Crystal record: TlPbTeBr (R3m)

This crystal was modelled from TlPbTeCl (R3m) by replacing Cl by Br.

How was it computed?
The geometry is from r2SCAN (VASP, 450 eV cutoff) under symmetry constraints. Single-point runs followed with the hybrid HSE06 (VASP).

Computing times, on virtual CPUs of a shared Intel Xeon server
Method | k-points | One run
r2SCAN (VASP) | 7×7×7 | 2 min on 1 CPU
MGGAC (VASP) | 7×7×7 | 1.9 min on 1 CPU
rSCAN (VASP) | 7×7×7 | 2.5 min on 1 CPU
HSE06 (VASP) | 4×4×4 | 2.6 min on 4 CPUs
DSH (VASP) | 4×4×4 | 3.5 min on 4 CPUs
One run is the wall time to compute the 4-atom cell from scratch, at fixed geometry with those k-points, plus any analysis of its bands, orbitals and charges, which differs between methods. One run of DSH (VASP) leaves out the run for its permittivity.

Spin-orbit coupling is left out of the properties listed below, though the crystal holds Pb, Te and Tl. The formation energy's elemental references include the Br2 molecule. For the thermal conductivity, force constants were fitted to randomly displaced supercells, with k-meshes of their own, for the phonons' Boltzmann equation with three-phonon, four-phonon and isotope scattering. The crystal is perfect, ordered and at its 0 K volume, and conduction and scattering by electrons are left out. With r2SCAN or PBEsol, half of about 90 measured crystals came within a fifth and nine in ten within a factor of 2, not counting the softest and most anharmonic, for which no value is given. Heat that tunnels between modes is added, by Wigner's formula. Where no program gave Born charges under r2SCAN, PBEsol's were used, which in eleven tests changed a value by up to 4%. Where vibrations are sensitive to thermal motion, as here, PBEsol has typically come out a sixth too low.

Where are the atoms?
data_TlPbTeBr
_symmetry_space_group_name_H-M 'R3m'
_symmetry_Int_Tables_number 160
_cell_length_a 4.566
_cell_length_b 4.566
_cell_length_c 24.266
_cell_angle_alpha 90
_cell_angle_beta 90
_cell_angle_gamma 120
loop_
_atom_site_label
_atom_site_fract_x
_atom_site_fract_y
_atom_site_fract_z
Br1 0 0 0.2447
Te1 0 0 0.4257
Tl1 0 0 0.0013
Pb1 0 0 0.829

What is known of its stability?
At 0 K, r2SCAN finds no imaginary vibration at the zone centre.

What does the calculation predict?
Band gap (eV): r2SCAN gives 1.30, HSE06 gives 1.46
Formation energy (eV/atom): r2SCAN gives −0.748
Volume per atom (Å³): r2SCAN gives 36.51
Mean lattice thermal conductivity at 300 K (W/(m K)): r2SCAN gives 0.401

In r2SCAN the gap is direct. PBEsol in the program VASP disagrees on the band gap, giving 0.73 eV. VdW-DF-cx in the program Quantum ESPRESSO disagrees on the band gap, giving 0.87 eV.